Relaxed structures: MgCu2SiS4

In MgCu2SiS4, one Cu atom in 8 was replaced by Ag, Cd or Pb. All runs used one cell of 32 atoms, in which the atoms and the lattice relaxed.

MgCu2SiS4 (Pmn21), relaxed in r2SCAN+rVV10+SOC:
{"group": "Pmn2_1", "cell": {"a": 7.518, "b": 6.377, "c": 6.153}, "sites": [["Cu", "4b", 0.2478, 0.8229, 0.999], ["Mg", "2a", 0, 0.6565, 0.5098], ["S", "2a", 0, 0.3043, 0.66], ["S", "2a", 0, 0.642, 0.1108], ["S", "4b", 0.2288, 0.1613, 0.1306], ["Si", "2a", 0, 0.3218, 0.0075]]}

Ag substituting for Cu in MgCu2SiS4 (Pmn21), 1 in 8, relaxed in r2SCAN:
32
Lattice="-0.0022 -6.4548 -6.2049 0.0094 6.472 -6.2227 7.5668 0.0154 -6.2182" pbc="T T T"
Cu 5.673 1.169 -15.548
Mg 7.567 -2.213 -15.4
S 5.496 -1.01 -14.742
S 7.557 2.004 -14.513
Ag 1.838 -1.13 -12.453
Cu 5.691 -1.113 -12.468
Si 7.532 2.072 -12.364
Mg 3.819 2.262 -12.369
S 7.561 -2.27 -11.785
S 5.865 -5.39 -11.609
S 5.822 1.02 -11.614
S 7.42 4.07 -11.645
S 1.751 1.223 -11.54
S 3.908 -2.051 -11.372
Mg 7.544 -2.24 -9.313
Cu 5.667 1.143 -9.322
Cu 1.92 1.185 -9.253
Si 3.795 4.404 -9.335
Si 3.816 -2.084 -9.246
S 2.04 5.438 -8.709
S 3.791 -4.132 -8.607
S 3.811 2.364 -8.645
S 2.078 -1.03 -8.531
S 5.534 -1.034 -8.5
Si 0.005 -4.342 -6.157
Cu 1.883 -1.121 -6.24
Cu 5.685 -1.096 -6.23
Mg 3.797 2.197 -6.173
S 1.723 1.062 -5.425
S 3.791 -1.951 -5.253
Cu 1.924 1.192 -3.145
S 0.013 1.954 -2.095

Ag substituting for Cu in MgCu2SiS4 (Pmn21), 1 in 8, relaxed in PBEsol:
32
Lattice="-0.0048 -6.3832 -6.1585 0.0101 6.4073 -6.1836 7.5458 0.0208 -6.1743" pbc="T T T"
Cu 5.654 1.178 -15.439
S 5.482 -0.969 -14.626
S 7.535 1.965 -14.43
Ag 1.838 -1.139 -12.363
Cu 5.684 -1.1 -12.38
Si 7.51 2.06 -12.278
Mg 3.804 2.241 -12.285
S 7.397 4.069 -11.578
S 5.84 -5.34 -11.511
S 5.803 1.004 -11.519
S 1.746 1.183 -11.454
S 3.898 -1.994 -11.311
Cu 5.653 1.145 -9.257
Si 3.786 4.369 -9.269
Mg 7.524 -2.21 -9.245
Si 3.805 -2.048 -9.18
Cu 1.913 1.191 -9.193
Mg 0.002 -2.195 -9.111
S 3.777 -4.106 -8.561
S 3.801 2.319 -8.603
S 2.032 5.406 -8.63
S 2.071 -0.989 -8.456
S 5.523 -0.996 -8.428
Cu 1.875 -1.11 -6.195
Cu 5.658 -1.085 -6.184
Si 0.003 -4.304 -6.113
Mg 3.782 2.175 -6.134
S -0.001 -2.237 -5.541
S 1.719 1.038 -5.374
S 3.773 -1.9 -5.23
Cu 1.916 1.19 -3.122
S 0.011 1.907 -2.102

Ag substituting for Cu in MgCu2SiS4 (Pmn21), 1 in 8, relaxed in r2SCAN+rVV10+SOC:
32
Lattice="-0.0031 -6.4223 -6.1854 0.0107 6.4417 -6.2056 7.5411 0.0179 -6.2002" pbc="T T T"
Cu 5.654 1.171 -15.505
Mg 7.542 -2.195 -15.349
S 5.479 -0.995 -14.697
S 7.533 1.996 -14.472
Ag 1.828 -1.129 -12.423
Cu 5.67 -1.108 -12.435
Si 7.507 2.066 -12.327
Mg 3.808 2.249 -12.333
S 7.535 -2.25 -11.75
S 5.843 -5.364 -11.571
S 5.801 1.013 -11.576
S 7.394 4.06 -11.605
S 1.749 1.212 -11.504
S 3.892 -2.035 -11.341
Mg 7.517 -2.225 -9.286
Cu 5.648 1.142 -9.297
Si 3.784 4.386 -9.309
Si 3.803 -2.07 -9.219
Cu 1.915 1.183 -9.228
S 2.03 5.419 -8.684
S 3.778 -4.114 -8.579
S 3.799 2.35 -8.619
S 2.069 -1.017 -8.503
S 5.519 -1.021 -8.473
Cu 1.875 -1.115 -6.223
Cu 5.667 -1.089 -6.214
Mg 3.785 2.184 -6.156
Si 0.006 -4.322 -6.138
S 1.721 1.054 -5.407
S 3.778 -1.937 -5.241
Cu 1.919 1.192 -3.138
S 0.013 1.94 -2.092

Cd substituting for Cu in MgCu2SiS4 (Pmn21), 1 in 8, relaxed in r2SCAN:
32
Lattice="0.0533 -6.5619 -6.2207 0.0763 6.5619 -6.2203 7.5628 0.0134 -6.3001" pbc="T T T"
Cu 5.806 1.192 -15.623
S 5.626 -1.006 -14.825
Cd 1.395 -0.917 -12.572
Cu 5.617 -1.214 -12.543
Mg 3.985 2.345 -12.474
Si 7.591 1.967 -12.387
S 7.561 -2.313 -11.902
S 5.939 -5.472 -11.684
S 5.855 0.919 -11.703
S 3.734 -2.027 -11.515
S 1.927 1.383 -11.479
S 7.394 3.882 -11.497
Si 3.945 4.449 -9.458
Mg 7.584 -2.295 -9.408
Si 3.831 -2.095 -9.36
Cu 5.734 1.107 -9.403
Cu 2.031 1.238 -9.194
Mg 0.099 -2.307 -9.006
S 2.177 5.46 -8.785
S 3.85 -4.156 -8.717
S 3.955 2.421 -8.698
S 5.592 -1.082 -8.623
S 2.143 -1.016 -8.559
S 0.094 2.037 -8.243
Cu 5.987 -1.09 -6.366
Cu 1.937 -1.201 -6.26
Si 0.066 -4.394 -6.151
Mg 3.821 2.269 -6.22
S 3.927 -1.955 -5.381
S 1.816 0.989 -5.438
Cu 1.972 1.149 -3.148
S 0.075 1.944 -2.064

Cd substituting for Cu in MgCu2SiS4 (Pmn21), 1 in 8, relaxed in PBEsol (doubtful: this method may have relaxed the cell to another structure than the given one):
32
Lattice="0.0127 -6.3833 -6.1786 0.0105 6.4162 -6.213 7.5971 0.0151 -6.2101" pbc="T T T"
Cu 5.716 1.204 -15.506
Mg 7.587 -2.161 -15.286
S 5.525 -0.946 -14.691
S 7.61 1.964 -14.494
Cu 5.717 -1.099 -12.451
Si 7.595 -4.268 -12.356
Cd 1.837 -1.077 -12.373
Mg 3.894 2.286 -12.37
Si 7.578 2.018 -12.326
S 7.605 -2.196 -11.796
S 5.833 1.004 -11.569
S 7.423 4.058 -11.592
S 5.913 -5.347 -11.546
S 1.805 1.275 -11.488
S 3.937 -2.035 -11.389
Mg 7.541 -2.248 -9.332
Cu 5.696 1.135 -9.306
Si 3.829 4.357 -9.323
Si 3.833 -2.049 -9.198
Cu 1.942 1.198 -9.22
S 2.014 5.388 -8.684
S 3.814 -4.126 -8.603
S 3.844 2.299 -8.646
S 2.077 -0.983 -8.501
S 5.592 -1.008 -8.475
Cu 1.895 -1.095 -6.239
Cu 5.714 -1.081 -6.234
Mg 3.84 2.099 -6.192
S 1.762 1.037 -5.382
S 3.808 -1.878 -5.271
Cu 1.923 1.183 -3.129
S 0.011 1.903 -2.119

Cd substituting for Cu in MgCu2SiS4 (Pmn21), 1 in 8, relaxed in r2SCAN+rVV10+SOC:
32
Lattice="0.0579 -6.5289 -6.1969 0.0792 6.5334 -6.2015 7.5376 0.0147 -6.2833" pbc="T T T"
Cu 5.794 1.199 -15.577
S 5.617 -0.983 -14.777
Cu 5.596 -1.212 -12.508
Cd 1.381 -0.91 -12.532
Mg 3.98 2.334 -12.438
Si 7.572 1.961 -12.346
S 7.537 -2.295 -11.868
S 5.839 0.911 -11.666
S 5.921 -5.449 -11.645
S 3.714 -2.007 -11.485
S 1.934 1.373 -11.439
S 7.37 3.869 -11.448
Mg 7.562 -2.28 -9.383
Cu 5.72 1.102 -9.38
Si 3.938 4.433 -9.433
Si 3.82 -2.077 -9.333
Cu 2.033 1.243 -9.162
Mg 0.107 -2.289 -8.956
S 2.173 5.439 -8.75
S 3.843 -4.135 -8.69
S 3.954 2.41 -8.671
S 5.58 -1.071 -8.596
S 2.14 -0.996 -8.528
S 0.102 2.033 -8.216
Cu 5.965 -1.089 -6.347
Cu 1.926 -1.198 -6.242
Mg 3.81 2.26 -6.204
Si 0.072 -4.377 -6.129
S 3.915 -1.939 -5.372
S 1.82 0.98 -5.418
Cu 1.969 1.142 -3.139
S 0.079 1.928 -2.062

Pb substituting for Cu in MgCu2SiS4 (Pmn21), 1 in 8, relaxed in r2SCAN:
32
Lattice="0.0127 -6.5861 -6.3104 0.0005 6.5859 -6.3107 7.4918 -0.0065 -6.3204" pbc="T T T"
Cu 5.638 1.201 -15.759
S 5.414 -1.023 -15
S 7.496 2.021 -14.632
Pb 1.37 -0.905 -12.896
Cu 5.471 -1.194 -12.711
Si 7.499 -4.375 -12.562
Mg 3.877 2.325 -12.567
Si 7.452 1.964 -12.465
S 7.422 -2.289 -12.112
S 5.734 0.889 -11.771
S 5.809 -5.439 -11.747
S 3.736 -2.098 -11.51
S 1.769 1.535 -11.542
S 7.226 3.855 -11.539
Mg 7.38 -2.453 -9.631
Si 3.816 4.437 -9.616
Si 3.814 -2.163 -9.377
Cu 5.647 1.041 -9.449
Cu 1.94 1.191 -9.26
Mg 0.011 -2.318 -9.107
S 3.853 2.423 -8.8
S 3.748 -4.229 -8.712
S 2.091 -1.054 -8.648
S 5.568 -1.133 -8.609
Cu 1.939 -1.175 -6.345
Cu 5.942 -1.036 -6.338
Mg 3.762 2.314 -6.3
S 1.773 1.026 -5.527
S 3.912 -1.978 -5.447
Cu 1.939 1.159 -3.218
S 1.963 -1.168 -2.939
S 0.054 1.942 -2.069

Pb substituting for Cu in MgCu2SiS4 (Pmn21), 1 in 8, relaxed in PBEsol:
32
Lattice="0.0174 -6.4896 -6.2696 0.0116 6.5052 -6.2862 7.4689 0.0051 -6.2971" pbc="T T T"
Cu 5.649 1.234 -15.686
S 5.403 -0.953 -14.918
Cu 5.44 -1.18 -12.658
Mg 3.891 2.292 -12.519
Si 7.442 1.964 -12.395
S 7.403 -2.221 -12.101
S 5.798 -5.363 -11.671
S 5.736 0.867 -11.696
S 3.68 -1.989 -11.481
S 1.79 1.513 -11.463
S 7.166 3.855 -11.461
Mg 7.343 -2.444 -9.629
Si 3.819 4.387 -9.586
Cu 5.66 1.031 -9.41
Si 3.831 -2.105 -9.329
Cu 1.955 1.208 -9.206
Mg 0.03 -2.252 -9.003
S 3.877 2.366 -8.783
S 3.747 -4.185 -8.685
S 2.113 -0.994 -8.579
S 5.597 -1.09 -8.536
S 0.028 1.983 -8.269
Pb 1.328 5.598 -6.579
Cu 1.919 -1.144 -6.31
Cu 5.873 -1.025 -6.282
Mg 3.766 2.318 -6.29
Si 0.024 -4.327 -6.218
S 1.792 1.019 -5.483
S 3.88 -1.923 -5.447
Cu 1.94 1.14 -3.202
S 1.943 -1.154 -2.943
S 0.072 1.886 -2.091

Pb substituting for Cu in MgCu2SiS4 (Pmn21), 1 in 8, relaxed in r2SCAN+rVV10+SOC:
32
Lattice="0.0236 -6.5421 -6.2831 0.0164 6.5549 -6.2969 7.4811 0.0029 -6.3158" pbc="T T T"
Cu 5.665 1.216 -15.737
S 5.427 -0.986 -14.964
S 7.505 2.031 -14.598
Cu 5.46 -1.172 -12.69
Mg 3.885 2.31 -12.541
Si 7.448 1.98 -12.434
S 7.41 -2.251 -12.098
S 5.823 -5.414 -11.725
S 5.74 0.892 -11.742
S 3.743 -2.07 -11.479
S 1.795 1.56 -11.483
S 7.207 3.856 -11.492
Mg 7.387 -2.436 -9.624
Si 3.829 4.422 -9.606
Si 3.82 -2.136 -9.352
Cu 5.657 1.046 -9.432
Cu 1.961 1.209 -9.217
Mg 0.03 -2.287 -9.051
S 3.878 2.417 -8.778
S 3.765 -4.198 -8.695
S 5.577 -1.117 -8.597
S 2.108 -1.027 -8.618
Pb 1.351 5.658 -6.581
Cu 1.928 -1.161 -6.327
Cu 5.908 -1.053 -6.325
Mg 3.771 2.301 -6.289
Si 0.027 -4.34 -6.217
S 3.898 -1.962 -5.451
S 1.78 1.031 -5.512
Cu 1.948 1.156 -3.215
S 1.967 -1.156 -2.945
S 0.071 1.924 -2.068
